Relaxed structures: YAu2Zn5

Biaxial strain was applied to YAu2Zn5 in the (001) plane. Positive strain is tensile. Indices refer to the conventional cell of the ordered crystal (Immm). The atoms and the rest of the lattice relaxed, so that the only stress is the imposed one.

YAu2Zn5 (Immm), relaxed in PBEsol (VASP):
{"group": "Immm", "cell": {"a": 3.65, "b": 7.5, "c": 10.08}, "sites": [["Au", "4j", 0, 0.5, 0.2602], ["Y", "2a", 0, 0, 0], ["Zn", "2d", 0, 0.5, 0], ["Zn", "8l", 0, 0.193, 0.3695]]}

YAu2Zn5 (Immm), -1.5% biaxial strain in the (001) plane, relaxed in r2SCAN (VASP):
{"group": "Immm", "cell": {"a": 3.667, "b": 7.361, "c": 10.297}, "sites": [["Au", "4j", 0, 0.5, 0.2588], ["Y", "2a", 0, 0, 0], ["Zn", "2d", 0, 0.5, 0], ["Zn", "8l", 0, 0.1914, 0.372]]}

YAu2Zn5 (Immm), -1.5% biaxial strain in the (001) plane, relaxed in PBEsol (VASP):
{"group": "Immm", "cell": {"a": 3.595, "b": 7.387, "c": 10.238}, "sites": [["Au", "4j", 0, 0.5, 0.2587], ["Y", "2a", 0, 0, 0], ["Zn", "2d", 0, 0.5, 0], ["Zn", "8l", 0, 0.194, 0.3718]]}

YAu2Zn5 (Immm), -0.75% biaxial strain in the (001) plane, relaxed in r2SCAN (VASP):
{"group": "Immm", "cell": {"a": 3.695, "b": 7.417, "c": 10.214}, "sites": [["Au", "4j", 0, 0.5, 0.2596], ["Y", "2a", 0, 0, 0], ["Zn", "2d", 0, 0.5, 0], ["Zn", "8l", 0, 0.1909, 0.3708]]}

YAu2Zn5 (Immm), -0.75% biaxial strain in the (001) plane, relaxed in PBEsol (VASP):
{"group": "Immm", "cell": {"a": 3.622, "b": 7.444, "c": 10.155}, "sites": [["Au", "4j", 0, 0.5, 0.2595], ["Y", "2a", 0, 0, 0], ["Zn", "2d", 0, 0.5, 0], ["Zn", "8l", 0, 0.1934, 0.3706]]}

YAu2Zn5 (Immm), +0.75% biaxial strain in the (001) plane, relaxed in r2SCAN (VASP):
{"group": "Immm", "cell": {"a": 3.751, "b": 7.529, "c": 10.063}, "sites": [["Au", "4j", 0, 0.5, 0.2615], ["Y", "2a", 0, 0, 0], ["Zn", "2d", 0, 0.5, 0], ["Zn", "8l", 0, 0.1896, 0.3683]]}

YAu2Zn5 (Immm), +0.75% biaxial strain in the (001) plane, relaxed in PBEsol (VASP):
{"group": "Immm", "cell": {"a": 3.677, "b": 7.556, "c": 10.005}, "sites": [["Au", "4j", 0, 0.5, 0.261], ["Y", "2a", 0, 0, 0], ["Zn", "2d", 0, 0.5, 0], ["Zn", "8l", 0, 0.1925, 0.3683]]}

YAu2Zn5 (Immm), +1.5% biaxial strain in the (001) plane, relaxed in r2SCAN (VASP):
{"group": "Immm", "cell": {"a": 3.779, "b": 7.585, "c": 9.985}, "sites": [["Au", "4j", 0, 0.5, 0.2622], ["Y", "2a", 0, 0, 0], ["Zn", "2d", 0, 0.5, 0], ["Zn", "8l", 0, 0.1893, 0.3671]]}

YAu2Zn5 (Immm), +1.5% biaxial strain in the (001) plane, relaxed in PBEsol (VASP):
{"group": "Immm", "cell": {"a": 3.705, "b": 7.612, "c": 9.928}, "sites": [["Au", "4j", 0, 0.5, 0.2618], ["Y", "2a", 0, 0, 0], ["Zn", "2d", 0, 0.5, 0], ["Zn", "8l", 0, 0.1921, 0.3671]]}

YAu2Zn5 (Immm), +1.5% biaxial strain in the (001) plane, other dimensions held, relaxed in r2SCAN (VASP):
{"group": "Immm", "cell": {"a": 3.779, "b": 7.585, "c": 10.141}, "sites": [["Au", "4j", 0, 0.5, 0.2614], ["Y", "2a", 0, 0, 0], ["Zn", "2d", 0, 0.5, 0], ["Zn", "8l", 0, 0.1895, 0.3679]]}

YAu2Zn5 (Immm), +1.5% biaxial strain in the (001) plane, other dimensions held, relaxed in PBEsol (VASP):
{"group": "Immm", "cell": {"a": 3.705, "b": 7.612, "c": 10.08}, "sites": [["Au", "4j", 0, 0.5, 0.2609], ["Y", "2a", 0, 0, 0], ["Zn", "2d", 0, 0.5, 0], ["Zn", "8l", 0, 0.1925, 0.3678]]}
